Relaxed structures: BaSiN2

Films of BaSiN2 with (001) faces were cut to different thicknesses. Each has the bulk's composition, and bare surfaces. The in-plane lattice was held at the bulk's, and all atoms relaxed.

BaSiN2 (Cmce), relaxed in PBE (VASP):
{"group": "Cmce", "cell": {"a": 5.657, "b": 11.592, "c": 7.652}, "sites": [["Ba", "8f", 0, 0.1636, 0.4363], ["N", "8e", 0.25, 0.0954, 0.75], ["N", "8f", 0, 0.1008, 0.0798], ["Si", "8f", 0, 0.0485, 0.8597]]}

The (001) surface of BaSiN2 (Cmce), 3.8 Å film, relaxed in PBE (VASP):
8
Lattice="6.4492 0.0002 0 -2.481 5.0842 0 0 0 15.8508" pbc="T T F"
Ba 3.244 1.573 6.628
N 3.013 4.622 6.935
Si 0.425 0.211 7.56
N 0.62 1.879 7.926
N -0.62 4.421 7.925
Si -0.816 2.753 8.291
N 4.253 2.08 8.916
Ba 2.003 4.115 9.222

The (001) surface of BaSiN2 (Cmce), 7.7 Å film, relaxed in PBE (VASP):
16
Lattice="6.4492 0.0002 0 -2.481 5.0842 0 0 0 19.677" pbc="T T F"
Ba 3.559 1.737 6.606
N 3.096 4.659 6.695
Si 0.462 0.225 7.433
N 0.559 1.821 8.047
N -0.702 4.405 8.047
Si -0.662 2.824 8.786
N 4.213 2.057 9.14
Ba 2.142 4.193 9.221
Ba 1.826 0.891 10.456
N -0.245 3.028 10.537
Si 4.631 2.26 10.891
N 4.67 0.679 11.63
N 3.409 3.264 11.63
Si 3.506 4.859 12.244
N 0.872 0.426 12.982
Ba 0.409 3.347 13.071

The (001) surface of BaSiN2 (Cmce), 11.5 Å film, relaxed in PBE (VASP):
24
Lattice="6.4492 0.0002 0 -2.481 5.0842 0 0 0 23.5032" pbc="T T F"
Ba 3.388 1.653 6.672
N 2.938 4.582 6.765
Si 0.345 0.168 7.391
N 0.497 1.772 7.977
N -0.778 4.386 7.977
Si -0.684 2.814 8.724
N 4.192 2.046 9.191
Ba 2.177 4.21 9.384
Ba 1.709 0.834 10.383
N -0.184 3.058 10.434
Si 4.718 2.303 10.894
N 4.857 0.797 11.751
N 3.617 3.339 11.752
Si 3.477 4.845 12.609
N 1.056 0.516 13.069
Ba 0.468 3.376 13.12
Ba 3.418 1.668 14.119
N 2.952 4.588 14.312
Si 0.556 0.271 14.779
N 0.462 1.844 15.527
N -0.744 4.314 15.527
Si -0.895 2.711 16.113
N 4.179 2.039 16.738
Ba 2.147 4.196 16.832
